Pb2SbTaO6 (Pmm2)

The starting structure is that of PbTiO3 (P4mm), with Ti replaced by equal parts of Sb and Ta in one ordered arrangement.

How was it computed?
We optimised the atoms and lattice with plane-wave rev-vdW-DF2 in VASP, keeping the symmetry. We then ran the hybrid HSE06@PBE (GPAW) and r2SCAN (VASP) on the result.

Computing times, on virtual CPUs of a shared server
Method | k-points | One run
rev-vdW-DF2 (VASP) | 7×3×5 | not given
r2SCAN (VASP) | 7×3×5 | not given
HSE06@PBE (GPAW) | 4×2×3 | 3.2 min on 4 CPUs
One run is the wall time to compute the 10-atom cell from scratch, at fixed geometry with those k-points, plus any analysis of its bands, orbitals and charges, which differs between methods.

A machine-learned potential finds that this structure, once disturbed, distorts and gains at least 83 meV per atom. The HSE06@PBE k-mesh misses a band edge, which was reached by a step of 0.31 eV along the rev-vdW-DF2 bands. Spin-orbit coupling is left out of the properties listed below, though the crystal holds Pb.

Where are the atoms?
The crystal is orthorhombic (Pmm2). Its primitive cell in JSON:
{"lattice_angstrom": [[3.9613, 0.0, 0.0], [0.0, 8.0374, 0.0], [0.0, 0.0, 5.11]], "species": ["O", "O", "O", "O", "O", "O", "Sb", "Ta", "Pb", "Pb"], "fractional": [[0.5, 0.7711, 0.5388], [0.0, 0.0, 0.4893], [0.5, 0.0, 0.0509], [0.5, 0.2289, 0.5388], [0.0, 0.5, 0.555], [0.5, 0.5, 0.9709], [0.5, 0.5, 0.3815], [0.5, 0.0, 0.4074], [0.0, 0.7303, 0.8435], [0.0, 0.2697, 0.8435]]}

What does the calculation predict?
Band gap (eV): rev-vdW-DF2 gives 0.62, HSE06@PBE gives 1.39, r2SCAN gives 0.79
Formation energy (eV/atom): rev-vdW-DF2 gives −1.844
Volume per atom (Å³): rev-vdW-DF2 gives 16.27
Harmonic-mean electron mass (m_e): rev-vdW-DF2 gives 0.502

In rev-vdW-DF2 the gap is indirect; the valence edge is mainly O p and Sb s.